Relaxed structures: Hf3Si3N8

One point defect at a time was put into Hf3Si3N8: N vacancy (next to 2 Si); N vacancy (next to 3 Si); Si vacancy. The perfect cell has 28 atoms. Its lattice was held, and the atoms relaxed.

A neutral N vacancy (next to 2 Si) in Hf3Si3N8 (R3), 28-atom cell, spin-polarized, relaxed in PBE (VASP):
27
Lattice="-4.4754 2.6703 4.6251 -4.4754 -5.3406 0 4.4754 -2.6703 4.6251" pbc="T T T"
Hf -2.961 -1.039 1.6
Si 0.721 -0.444 1.782
N -0.424 -3.804 2.272
N 1.89 -1.622 2.259
N -0.917 -0.725 2.421
N -3.235 -4.343 2.692
Hf -5.199 -3.513 2.889
Si -3.764 1.302 3.35
Si -1.675 -3.94 3.471
N -3.18 -0.258 3.99
Si -1.525 -0.892 4.112
N -8.338 -2.793 4.637
N -5.489 -2.573 4.616
N -1.738 -2.571 4.638
N 1.146 -2.621 4.641
Hf -2.957 -5.999 4.731
N 1.813 -5.297 4.908
Hf -5.159 -0.679 4.886
N -0.41 0.068 4.997
Hf -5.135 -3.635 6.275
Si -1.505 -3.116 6.341
N -0.428 -4.423 6.529
N -2.654 -6.377 6.728
N -3.108 -3.437 7.006
N -0.904 -1.816 7.428
Hf -2.913 -0.918 7.616
Si -3.699 -3.743 8.689

A neutral N vacancy (next to 3 Si) in Hf3Si3N8 (R3), 28-atom cell, spin-polarized, relaxed in PBE (VASP):
{"group": "R3", "cell": {"a": 9.25, "c": 13.426}, "sites": [["Hf", "9b", 0.2076, 0.7796, 0.9471], ["Hf", "9b", 0.2083, 0.7814, 0.4485], ["N", "3a", 0, 0, 0.2373], ["N", "3a", 0, 0, 0.5406], ["N", "3a", 0, 0, 0.7477], ["N", "9b", 0.0052, 0.5436, 0.9706], ["N", "9b", 0.009, 0.5429, 0.4719], ["N", "9b", 0.1111, 0.3584, 0.5992], ["N", "9b", 0.1129, 0.3661, 0.0995], ["Si", "9b", 0.1667, 0.4444, 0.7208], ["Si", "9b", 0.1726, 0.4502, 0.2209]]}

A neutral Si vacancy in Hf3Si3N8 (R3), 28-atom cell, relaxed in PBE (VASP):
27
Lattice="-4.4754 2.6703 4.6251 -4.4754 -5.3406 0 4.4754 -2.6703 4.6251" pbc="T T T"
N -2.766 -2.787 0.568
Si 0.539 -0.622 1.802
N -0.206 -4.094 2.257
N -1.018 -1.252 2.293
Hf -5.259 -3.24 2.868
N -3.745 -4.743 3.14
Si -3.761 1.278 3.419
N -3.175 -0.308 3.788
N -0.821 -6.07 3.851
Si -1.544 -0.916 4.012
N -4.7 -5.037 4.343
N 1.294 -2.483 4.481
N -5.565 -2.34 4.561
Hf -2.688 -5.921 4.724
N -8.369 -2.798 4.706
Hf -5.207 -0.498 5.144
N -1.833 -1.919 5.315
Hf 1.453 -3.621 6.128
N -0.481 -4.321 6.292
Hf -5.043 -3.377 6.278
N -2.559 1.03 6.449
Si -1.517 -3.024 6.539
N -2.684 -6.358 6.759
N -3.047 -3.617 7.118
Hf -2.807 -0.783 7.373
N -0.94 -1.85 7.786
Si -3.639 -3.79 8.767
